InNbC2 (P63mc)

InNbC2 was built from InVC2 (P63mc; itself made from SiC by substitution) by replacing V by Nb.

The geometry is from PBEsol (VASP, 520 eV cutoff) under symmetry constraints. Single-point runs followed with the hybrid HSE06 (VASP). Values from the machine-learned potential PET-OMAD-S follow a separate relaxation.

Computing times, on virtual CPUs of a shared server
Method | k-points | One run
PBEsol (VASP) | 8×8×2 | 67 s on 1 CPU
HSE06 (VASP) | 5×5×1 | 6 min on 2 CPUs
PET-OMAD-S | n/a | under 1 s on 1 CPU
One run is the wall time to compute the 8-atom cell from scratch, at fixed geometry with those k-points, plus any analysis of its bands, orbitals and charges, which differs between methods.

The formation energy's elemental references include diamond-cubic C. In PBEsol, the valence edge lies off the points of symmetry and was only roughly located, which at times puts the hole mass 10% or more off.

data_InNbC2
_symmetry_space_group_name_H-M 'P63mc'
_symmetry_Int_Tables_number 186
_cell_length_a 3.562
_cell_length_b 3.562
_cell_length_c 10.964
_cell_angle_alpha 90
_cell_angle_beta 90
_cell_angle_gamma 120
loop_
_atom_site_label
_atom_site_fract_x
_atom_site_fract_y
_atom_site_fract_z
C1 0.3333 0.6667 0.2336
C2 0 0 0.0109
Nb1 0 0 0.1886
In1 0.3333 0.6667 0.443

Nb has 4 C at 1.95 to 2.12 Å; In has 4 C at 2.19 to 2.30 Å.

At 0 K, PBEsol finds no imaginary vibration at the zone centre. In PBEsol it is unstable against its elements.

Property | Method and value
Band gap (eV) | PBEsol gives 0.42, HSE06 gives 0.95
Formation energy (eV/atom) | PBEsol gives 0.537, PET-OMAD-S gives 0.550
Volume per atom (Å³) | PBEsol gives 15.06, PET-OMAD-S gives 15.09
Bulk modulus (GPa) | PET-OMAD-S gives 143
Harmonic-mean electron mass (m_e) | PBEsol gives 0.492
Harmonic-mean hole mass (m_e) | PBEsol gives 0.66
Highest TO phonon at Γ (cm⁻¹) | PBEsol gives 811, PET-OMAD-S gives 805

In PBEsol the gap is indirect; the valence edge is mainly C p; the conduction edge is mainly Nb d.